Relaxed structures: Sc3Pd2In3

One point defect at a time was put into Sc3Pd2In3: In-on-Sc antisite; Pd vacancy. The perfect cell has 24 atoms. Its lattice was held, and the atoms relaxed.

Sc3Pd2In3 (P-62m), relaxed in r2SCAN+SOC:
{"group": "P-62m", "cell": {"a": 7.429, "c": 3.394}, "sites": [["In", "3g", 0, 0.2365, 0.5], ["Pd", "2d", "1/3", "2/3", 0.5], ["Sc", "3f", 0, 0.5822, 0]]}

A neutral In-on-Sc antisite in Sc3Pd2In3 (P-62m), 24-atom cell, relaxed in r2SCAN:
24
Lattice="7.4316 0 -3.3949 -3.7158 -6.436 -3.3949 -3.7158 6.436 -3.3949" pbc="T T T"
In -1.733 0 -8.515
In 0.872 -1.534 -8.42
In 0.872 1.534 -8.42
Sc 2.194 -3.731 -6.778
Sc -1.495 -2.681 -6.784
In -4.436 0 -6.801
Sc 3.101 0 -6.818
Sc -1.495 2.681 -6.784
Sc 2.194 3.731 -6.778
Pd -3.708 -2.132 -5.161
Pd -3.708 2.132 -5.161
Pd 3.732 -2.119 -5.077
In 0.894 -1.544 -5.076
In -1.724 0 -5.088
In 0.894 1.544 -5.076
Pd 3.732 2.119 -5.077
Pd 0.012 -4.294 -5.037
Pd 0.012 4.294 -5.037
Sc -1.609 -2.711 -3.409
Sc 3.097 0 -3.362
Sc -1.609 2.711 -3.409
In 0.83 -1.557 -1.785
In 0.83 1.557 -1.785
In -1.752 0 -1.672

A neutral In-on-Sc antisite in Sc3Pd2In3 (P-62m), 24-atom cell, relaxed in PBEsol:
24
Lattice="7.3801 0 -3.3509 -3.69 -6.3913 -3.3509 -3.69 6.3913 -3.3509" pbc="T T T"
In -1.72 0 -8.409
In 0.864 -1.526 -8.315
In 0.864 1.526 -8.315
Sc 2.176 -3.711 -6.691
Sc -1.482 -2.657 -6.696
In -4.408 0 -6.712
Sc 3.071 0 -6.73
Sc -1.482 2.657 -6.696
Sc 2.176 3.711 -6.691
Pd -3.681 -2.119 -5.088
Pd -3.681 2.119 -5.088
Pd 0.014 -4.263 -4.973
Pd 3.704 -2.103 -5.016
In 0.889 -1.532 -5.01
In -1.711 0 -5.019
In 0.889 1.532 -5.01
Pd 3.704 2.103 -5.016
Pd 0.014 4.263 -4.973
Sc -1.589 -2.688 -3.363
Sc -1.589 2.688 -3.363
Sc 3.072 0 -3.32
In 0.825 -1.546 -1.756
In 0.825 1.546 -1.756
In -1.741 0 -1.653

A neutral In-on-Sc antisite in Sc3Pd2In3 (P-62m), 24-atom cell, relaxed in r2SCAN+SOC:
24
Lattice="7.4293 0 -3.394 -3.7147 -6.434 -3.394 -3.7147 6.434 -3.394" pbc="T T T"
In -1.733 0 -8.515
In 0.872 -1.533 -8.418
In 0.872 1.533 -8.418
Sc 2.193 -3.729 -6.776
Sc -1.494 -2.679 -6.782
In -4.435 0 -6.8
Sc 3.1 0 -6.816
Sc -1.494 2.679 -6.782
Sc 2.193 3.729 -6.776
Pd -3.707 -2.131 -5.161
Pd -3.707 2.131 -5.161
Pd 3.731 -2.118 -5.075
In 0.894 -1.543 -5.075
In -1.723 0 -5.086
In 0.894 1.543 -5.075
Pd 3.731 2.118 -5.075
Pd 0.012 -4.293 -5.035
Pd 0.012 4.293 -5.035
Sc -1.609 -2.709 -3.408
Sc 3.096 0 -3.362
Sc -1.609 2.709 -3.408
In 0.83 -1.557 -1.784
In 0.83 1.557 -1.784
In -1.751 0 -1.67

A neutral Pd vacancy in Sc3Pd2In3 (P-62m), 24-atom cell, relaxed in r2SCAN:
{"group": "R3", "cell": {"a": 12.872, "c": 10.185}, "sites": [["In", "9b", 0.0767, 0.2519, 0.165], ["In", "9b", 0.0774, 0.2533, 0.5006], ["In", "9b", 0.0784, 0.491, 0.5012], ["Pd", "3a", 0, 0, 0.5112], ["Pd", "3a", 0, 0, 0.8221], ["Pd", "9b", 0.0024, 0.6667, 0.8333], ["Sc", "9b", 0.1901, 0.7229, 0.3335], ["Sc", "9b", 0.1905, 0.1367, 0.335], ["Sc", "9b", 0.1909, 0.1372, 0.9982]]}

A neutral Pd vacancy in Sc3Pd2In3 (P-62m), 24-atom cell, relaxed in PBEsol:
{"group": "R3", "cell": {"a": 12.783, "c": 10.053}, "sites": [["In", "9b", 0.0771, 0.2529, 0.1646], ["In", "9b", 0.0779, 0.2536, 0.5009], ["In", "9b", 0.078, 0.491, 0.5014], ["Pd", "3a", 0, 0, 0.5122], ["Pd", "3a", 0, 0, 0.8211], ["Pd", "9b", 0.0001, 0.6691, 0.1666], ["Sc", "9b", 0.1894, 0.1357, 0.3345], ["Sc", "9b", 0.1899, 0.1362, 0.9985], ["Sc", "9b", 0.1904, 0.7236, 0.3336]]}

A neutral Pd vacancy in Sc3Pd2In3 (P-62m), 24-atom cell, relaxed in r2SCAN+SOC:
{"group": "R3", "cell": {"a": 12.868, "c": 10.182}, "sites": [["In", "9b", 0.0766, 0.2518, 0.8317], ["In", "9b", 0.0773, 0.2532, 0.1672], ["In", "9b", 0.0784, 0.4911, 0.1679], ["Pd", "3a", 0, 0, 0.178], ["Pd", "3a", 0, 0, 0.4887], ["Pd", "9b", 0.0024, 0.6667, 0.4999], ["Sc", "9b", 0.19, 0.723, 0.0001], ["Sc", "9b", 0.1907, 0.1368, 0.0017], ["Sc", "9b", 0.1911, 0.1373, 0.6648]]}
